Relaxed structures: MoAsI

In MoAsI, every Mo atom was replaced by V, Ru or W. Each began in the structure of MoAsI, and the atoms and the lattice relaxed within its symmetry.

RuAsI (P-6m2), held on the lattice of MoAsI, spin-polarized, relaxed in rev-vdW-DF2 (VASP):
{"group": "P-6m2", "cell": {"a": 3.411, "c": 12.88}, "sites": [["As", "2h", "1/3", "2/3", 0.3798], ["I", "2g", 0, 0, 0.1493], ["Ru", "1b", 0, 0, 0.5], ["Ru", "1c", "1/3", "2/3", 0]]}
